Relaxed structures: WO2

The amount of P in a sheet of WO2 was varied, by putting it in place of one O atom in cells of 36, 21 and 12 atoms. In each cell the atoms and the in-plane lattice relaxed.

A sheet of WO2, relaxed in r2SCAN (VASP):
3
Lattice="2.8244 0 0 -1.4122 2.446 0 0 0 15.4767" pbc="T T F"
O 1.412 0.815 6.507
W 0 1.631 7.738
O 1.412 0.815 8.97

A sheet of WO2, relaxed in MS2 (GPAW):
3
Lattice="2.8054 0 0 -1.4027 2.4296 0 0 0 15.4767" pbc="T T F"
O 1.403 0.81 6.505
W 0 1.62 7.738
O 1.403 0.81 8.972

P substituting for O in a sheet of WO2, 4.17% P, spin-polarized, relaxed in r2SCAN (VASP):
36
Lattice="8.536 4.9283 0 -8.536 4.9283 0 0 0 15.4767" pbc="T T F"
P 1.423 0.821 5.949
O -0.031 3.349 6.528
O 2.876 3.349 6.528
O -4.198 5.745 6.528
O 7.043 5.745 6.528
O -0.04 8.155 6.528
O 2.885 8.155 6.528
O -2.832 3.278 6.551
O 5.677 3.278 6.551
O -1.423 5.75 6.561
O 4.268 5.75 6.561
O 1.423 5.765 6.551
W -0.014 1.651 7.7
W 2.859 1.651 7.7
W -4.255 4.099 7.749
W 1.423 4.122 7.749
W 7.1 4.099 7.749
W 1.423 9.019 7.7
W -1.419 4.112 7.78
W 4.264 4.112 7.78
W -2.843 6.565 7.78
W -0.006 6.572 7.78
W 2.851 6.572 7.78
W 5.688 6.565 7.78
O 1.423 0.821 8.889
O -5.661 3.298 8.964
O -2.842 3.283 8.992
O 0.026 3.305 8.964
O 2.819 3.305 8.964
O 5.687 3.283 8.992
O -4.264 5.718 8.964
O -1.423 5.75 9.005
O 4.268 5.75 9.005
O 7.11 5.718 8.964
O 1.423 5.754 8.992
O -0.03 8.227 8.964

P substituting for O in a sheet of WO2, 4.17% P, spin-polarized, relaxed in PBEsol (VASP):
36
Lattice="8.5051 4.9104 0 -8.5051 4.9104 0 0 0 15.4767" pbc="T T F"
P 1.418 0.818 5.949
O -2.822 3.266 6.549
O -0.028 3.331 6.528
O 2.863 3.331 6.528
O 5.657 3.266 6.549
O -4.188 5.724 6.528
O 1.418 5.744 6.549
O 7.023 5.724 6.528
O -0.036 8.131 6.528
O 2.871 8.131 6.528
O -1.418 5.729 6.558
O 4.253 5.729 6.558
W -0.015 1.645 7.705
W 2.85 1.645 7.705
W -4.241 4.085 7.748
W 1.418 4.106 7.748
W 7.076 4.085 7.748
W 1.418 8.985 7.705
W -1.414 4.097 7.778
W 4.249 4.097 7.778
W -2.833 6.542 7.778
W -0.006 6.548 7.778
W 2.841 6.548 7.778
W 5.668 6.542 7.778
O 1.418 0.818 8.893
O -5.641 3.285 8.966
O -2.832 3.272 8.991
O 0.024 3.293 8.966
O 2.811 3.293 8.966
O 5.668 3.272 8.991
O -4.248 5.698 8.966
O -1.418 5.729 9.004
O 1.418 5.732 8.991
O 4.253 5.729 9.004
O 7.083 5.698 8.966
O -0.029 8.195 8.966

P substituting for O in a sheet of WO2, 7.14% P, relaxed in r2SCAN (VASP):
21
Lattice="5.7202 4.9539 0 -7.1503 2.4769 0 0 0 15.4767" pbc="T T F"
P -5.72 3.303 5.994
O -1.477 0.825 6.551
O -2.799 3.301 6.57
O 2.883 3.344 6.551
O -0.029 3.357 6.57
O -1.462 5.727 6.57
O 1.454 5.739 6.551
W -0.012 1.663 7.735
W -4.275 4.133 7.735
W -0.004 6.59 7.735
W -2.858 1.644 7.772
W -1.43 4.128 7.814
W 1.435 4.134 7.772
W 4.283 4.13 7.772
O -5.72 3.303 8.917
O -1.442 0.801 8.975
O -2.854 3.264 8.99
O 0.03 3.328 8.99
O 2.844 3.325 8.975
O -1.467 5.793 8.99
O 1.457 5.782 8.975

P substituting for O in a sheet of WO2, 7.14% P, relaxed in PBEsol (VASP):
21
Lattice="5.6987 4.9353 0 -7.1234 2.4676 0 0 0 15.4767" pbc="T T F"
P -5.699 3.29 5.991
O -1.467 0.822 6.55
O 2.87 3.327 6.55
O 1.446 5.721 6.55
O -2.793 3.289 6.568
O -0.027 3.339 6.568
O -1.454 5.71 6.568
W -0.013 1.657 7.739
W -4.257 4.118 7.739
W -0.004 6.563 7.739
W -2.848 1.639 7.771
W -1.425 4.113 7.813
W 1.43 4.117 7.771
W 4.268 4.115 7.771
O -5.699 3.29 8.92
O -1.438 0.799 8.976
O -2.844 3.252 8.991
O 0.03 3.314 8.991
O 2.836 3.313 8.976
O -1.46 5.772 8.991
O 1.451 5.758 8.976

P substituting for O in a sheet of WO2, 12.5% P, relaxed in r2SCAN (VASP):
12
Lattice="5.773 0 0 -2.8865 4.9995 0 0 0 15.4767" pbc="T T F"
P 1.443 0.833 6.055
O 4.33 0.838 6.591
O -0.004 3.331 6.591
O 2.89 3.331 6.591
W -0.011 1.673 7.787
W 2.897 1.673 7.787
W -1.443 4.154 7.787
W 1.443 4.166 7.768
O 1.443 0.833 8.959
O 4.33 0.767 8.982
O 0.058 3.366 8.982
O 2.829 3.366 8.982

P substituting for O in a sheet of WO2, 12.5% P, relaxed in PBEsol (VASP):
12
Lattice="5.749 0 0 -2.8745 4.9788 0 0 0 15.4767" pbc="T T F"
P 1.437 0.83 6.049
O 4.312 0.835 6.589
O -0.004 3.317 6.589
O 2.879 3.317 6.589
W -0.012 1.667 7.789
W 2.886 1.667 7.789
W -1.437 4.135 7.789
W 1.437 4.149 7.766
O 1.437 0.83 8.96
O 4.312 0.765 8.983
O 0.056 3.351 8.983
O 2.819 3.351 8.983

P substituting for O in a sheet of WO2, 12.5% P, relaxed in MS2 (GPAW):
12
Lattice="5.736 0 0 -2.868 4.9675 0 0 0 15.4767" pbc="T T F"
P 1.434 0.828 6.042
O 4.302 0.832 6.591
O -0.004 3.309 6.591
O 2.872 3.309 6.591
W -0.013 1.663 7.788
W 2.881 1.663 7.788
W -1.434 4.124 7.788
W 1.434 4.14 7.768
O 1.434 0.828 8.959
O 4.302 0.763 8.985
O 0.056 3.344 8.985
O 2.812 3.344 8.985
